Cu4Br3Cl (P-43m)

This crystal was modelled from CuBr (F-43m) by replacing 25% of the Br by Cl in an ordered pattern.

Method
We optimised the atoms and lattice with plane-wave PBEsol in VASP, keeping the symmetry. We then ran the hybrid HSEsol (VASP) on the result. For comparison we relaxed it with the machine-learned potential PET-OMAD-S.

Computing times, on virtual CPUs of a shared server
Method | k-points | One run
PBEsol (VASP) | 5×5×5 | not given
r2SCAN (GPAW) | 5×5×5 | 3.5 min on 2 CPUs
HSEsol (VASP) | 3×3×3 | not given
PET-OMAD-S | n/a | under 1 s on 1 CPU
One run is the wall time to compute the 8-atom cell from scratch, at fixed geometry with those k-points, plus any analysis of its bands, orbitals and charges, which differs between methods.

The formation energy's elemental references include the Br2 molecule. The thermal expansion is from quasi-harmonic theory to first order, for the perfect crystal. Against 85 measured crystals, PBEsol's mean coefficient was typically 8% off in insulators and 12% in metals, mostly too low, and one time in ten a quarter off or more. The phonons were computed in supercells, with k-meshes of their own.

Structure
The crystal is cubic, P-43m (No. 215), with a = 5.516 Å. Its sites are Cu 4e (0.260, 0.260, 0.260); Cl 1b (1/2, 1/2, 1/2); Br 3d (0, 0, 1/2).

Properties
Band gap (eV): PBEsol gives 0.47, HSEsol gives 2.13
Formation energy (eV/atom): PBEsol gives −0.355, PET-OMAD-S gives −0.331
Volume per atom (Å³): PBEsol gives 20.98, PET-OMAD-S gives 20.93
Mean linear thermal expansion coefficient at 300 K (10⁻⁶/K): PBEsol gives 9.8

In PBEsol the gap is direct in this ordered cell; the valence edge is mainly Cu d. The tight-binding model GFN1-xTB disagrees on the volume per atom, giving 23.51 Å³. PBE in the program ABINIT disagrees on the volume per atom, giving 22.56 Å³.

Stability
At 0 K, PBEsol finds no imaginary vibration at the zone centre. Its PBEsol energy of mixing from CuBr and CuCl in the F-43m structure is +3 meV/atom.